Relaxed structures: VTaO2Se2

In VTaO2Se2, every V atom was replaced by Mn, Fe or As. Each began in the structure of VTaO2Se2, and the atoms and the lattice relaxed within its symmetry.

AsTaO2Se2 (Cmmm), held on the lattice of VTaO2Se2, relaxed in PBEsol (VASP):
{"group": "Cmmm", "cell": {"a": 6.578, "b": 8.829, "c": 3.174}, "sites": [["As", "2c", 0, 0.5, 0.5], ["O", "4h", 0.1866, 0, 0.5], ["Se", "4i", 0, 0.2805, 0], ["Ta", "2a", 0, 0, 0]]}
